Relaxed structures: TiMoGa

In TiMoGa, one Ga atom in 9 was replaced by Al or Zn. All runs used one cell of 27 atoms, in which the atoms and the lattice relaxed.

TiMoGa (I4mm), relaxed in r2SCAN (VASP):
{"group": "I4mm", "cell": {"a": 3.298, "c": 8.545}, "sites": [["Ga", "2a", 0, 0, 0.6733], ["Mo", "2a", 0, 0, 0.3368], ["Ti", "2a", 0, 0, 0.0001]]}

TiMoGa (I4mm), relaxed in PBEsol (GPAW):
{"group": "I4mm", "cell": {"a": 3.28, "c": 8.475}, "sites": [["Ga", "2a", 0, 0, 0.6729], ["Mo", "2a", 0, 0, 0.3375], ["Ti", "2a", 0, 0, 0.9998]]}

Al substituting for Ga in TiMoGa (I4mm), 1 in 9, relaxed in r2SCAN (VASP):
{"group": "I4mm", "cell": {"a": 9.893, "c": 8.564}, "sites": [["Al", "2a", 0, 0, 0.6755], ["Ga", "8c", 0.1667, 0.1667, 0.1732], ["Ga", "8d", 0, 0.3306, 0.6731], ["Mo", "2a", 0, 0, 0.3384], ["Mo", "8c", 0.1674, 0.1674, 0.8384], ["Mo", "8d", 0, 0.3341, 0.3353], ["Ti", "2a", 0, 0, 0.0022], ["Ti", "8c", 0.1678, 0.1678, 0.4983], ["Ti", "8d", 0, 0.3338, 0.0006]]}

Al substituting for Ga in TiMoGa (I4mm), 1 in 9, relaxed in PBEsol (GPAW):
{"group": "I4mm", "cell": {"a": 9.841, "c": 8.491}, "sites": [["Al", "2a", 0, 0, 0.6746], ["Ga", "8c", 0.1667, 0.1667, 0.1728], ["Ga", "8d", 0, 0.331, 0.6728], ["Mo", "2a", 0, 0, 0.3389], ["Mo", "8c", 0.1673, 0.1673, 0.839], ["Mo", "8d", 0, 0.334, 0.3362], ["Ti", "2a", 0, 0, 0.0016], ["Ti", "8c", 0.1678, 0.1678, 0.4981], ["Ti", "8d", 0, 0.3338, 0.0003]]}

Zn substituting for Ga in TiMoGa (I4mm), 1 in 9, relaxed in r2SCAN (VASP):
{"group": "I4mm", "cell": {"a": 9.89, "c": 8.542}, "sites": [["Ga", "8c", 0.1704, 0.1704, 0.1726], ["Ga", "8d", 0, 0.3296, 0.6739], ["Mo", "2a", 0, 0, 0.3254], ["Mo", "8c", 0.1661, 0.1661, 0.8406], ["Mo", "8d", 0, 0.3339, 0.3349], ["Ti", "2a", 0, 0, 0.0075], ["Ti", "8c", 0.1656, 0.1656, 0.4968], ["Ti", "8d", 0, 0.3335, 0.0022], ["Zn", "2a", 0, 0, 0.6745]]}

Zn substituting for Ga in TiMoGa (I4mm), 1 in 9, relaxed in PBEsol (GPAW):
{"group": "I4mm", "cell": {"a": 9.841, "c": 8.453}, "sites": [["Ga", "8c", 0.1695, 0.1695, 0.1721], ["Ga", "8d", 0, 0.3308, 0.6735], ["Mo", "2a", 0, 0, 0.3279], ["Mo", "8c", 0.1663, 0.1663, 0.8401], ["Mo", "8d", 0, 0.3334, 0.3362], ["Ti", "2a", 0, 0, 0.0048], ["Ti", "8c", 0.1654, 0.1654, 0.4979], ["Ti", "8d", 0, 0.3335, 0.0015], ["Zn", "2a", 0, 0, 0.674]]}
